Relaxed structures: SrRuO3

Biaxial strain was applied to SrRuO3 in the (001) plane. Positive strain is tensile. Indices refer to the conventional cell of the ordered crystal (I4/mcm). The atoms and the rest of the lattice relaxed, so that the only stress is the imposed one.

SrRuO3 (I4/mcm), -1.5% biaxial strain in the (001) plane, spin-polarized, relaxed in PBEsol (VASP):
{"group": "I4/mcm", "cell": {"a": 5.406, "c": 8.017}, "sites": [["O", "4a", 0, 0, 0.25], ["O", "8h", 0.199, 0.301, 0.5], ["Ru", "4c", 0, 0, 0], ["Sr", "4b", 0, 0.5, 0.25]]}

SrRuO3 (I4/mcm), -0.75% biaxial strain in the (001) plane, spin-polarized, relaxed in PBEsol (VASP):
{"group": "I4/mcm", "cell": {"a": 5.447, "c": 7.961}, "sites": [["O", "4a", 0, 0, 0.25], ["O", "8h", 0.2015, 0.2985, 0.5], ["Ru", "4c", 0, 0, 0], ["Sr", "4b", 0, 0.5, 0.25]]}

SrRuO3 (I4/mcm), +1.5% biaxial strain in the (001) plane, other dimensions held, spin-polarized, relaxed in PBEsol (VASP):
{"group": "I4/mcm", "cell": {"a": 5.571, "c": 7.911}, "sites": [["O", "4a", 0, 0, 0.25], ["O", "8h", 0.2068, 0.2932, 0.5], ["Ru", "4c", 0, 0, 0], ["Sr", "4b", 0, 0.5, 0.25]]}
